Relaxed structures: Fe6ZnSi

In Fe6ZnSi, every Si atom was replaced by Ga, Ge or Sn. Each began in the structure of Fe6ZnSi, and the atoms and the lattice relaxed within its symmetry.

Fe6ZnSi (P2/m), spin-polarized, relaxed in LDA (CP2K):
{"group": "P2/m", "cell": {"a": 2.459, "b": 7.58, "c": 4.85, "beta": 103.1}, "sites": [["Fe", "1b", 0, 0.5, 0], ["Fe", "1h", 0.5, 0.5, 0.5], ["Fe", "4o", 0.259, 0.2481, 0.745], ["Si", "1g", 0.5, 0, 0.5], ["Zn", "1a", 0, 0, 0]]}

Fe6ZnGa (P2/m), spin-polarized, relaxed in LDA (CP2K):
{"group": "P2/m", "cell": {"a": 2.461, "b": 7.785, "c": 4.842, "beta": 103.03}, "sites": [["Fe", "1b", 0, 0.5, 0], ["Fe", "1h", 0.5, 0.5, 0.5], ["Fe", "4o", 0.2513, 0.2558, 0.7499], ["Ga", "1g", 0.5, 0, 0.5], ["Zn", "1a", 0, 0, 0]]}

Fe6ZnGe (P2/m), spin-polarized, relaxed in LDA (CP2K):
{"group": "P2/m", "cell": {"a": 2.49, "b": 7.718, "c": 4.835, "beta": 101.98}, "sites": [["Fe", "1b", 0, 0.5, 0], ["Fe", "1h", 0.5, 0.5, 0.5], ["Fe", "4o", 0.2607, 0.2539, 0.7495], ["Ge", "1g", 0.5, 0, 0.5], ["Zn", "1a", 0, 0, 0]]}

Fe6ZnSn (P2/m), spin-polarized, relaxed in LDA (CP2K):
{"group": "P2/m", "cell": {"a": 2.589, "b": 7.843, "c": 4.989, "beta": 103.04}, "sites": [["Fe", "1b", 0, 0.5, 0], ["Fe", "1h", 0.5, 0.5, 0.5], ["Fe", "4o", 0.2493, 0.2656, 0.7577], ["Sn", "1g", 0.5, 0, 0.5], ["Zn", "1a", 0, 0, 0]]}
